Relaxed structures: Rb2PdC2

In Rb2PdC2, every Rb atom was replaced by Na, K or Cs. Each began in the structure of Rb2PdC2, and the atoms and the lattice relaxed within its symmetry.

Na2PdC2 (P-3m1), relaxed in PBEsol (VASP):
{"group": "P-3m1", "cell": {"a": 4.459, "c": 5.211}, "sites": [["C", "2c", 0, 0, 0.3782], ["Na", "2d", "1/3", "2/3", 0.2798], ["Pd", "1a", 0, 0, 0]]}

Cs2PdC2 (P-3m1), relaxed in PBE (CP2K):
{"group": "P-3m1", "cell": {"a": 5.792, "c": 5.317}, "sites": [["C", "2c", 0, 0, 0.3802], ["Cs", "2d", "1/3", "2/3", 0.2754], ["Pd", "1a", 0, 0, 0]]}

K2PdC2 (P-3m1), held on the lattice of Rb2PdC2, relaxed in PBEsol (VASP):
{"group": "P-3m1", "cell": {"a": 5.339, "c": 5.233}, "sites": [["C", "2c", 0, 0, 0.3781], ["K", "2d", "1/3", "2/3", 0.2758], ["Pd", "1a", 0, 0, 0]]}

K2PdC2 (P-3m1), held on the lattice of Rb2PdC2, relaxed in PBE (CP2K):
{"group": "P-3m1", "cell": {"a": 5.486, "c": 5.304}, "sites": [["C", "2c", 0, 0, 0.3797], ["K", "2d", "1/3", "2/3", 0.2758], ["Pd", "1a", 0, 0, 0]]}
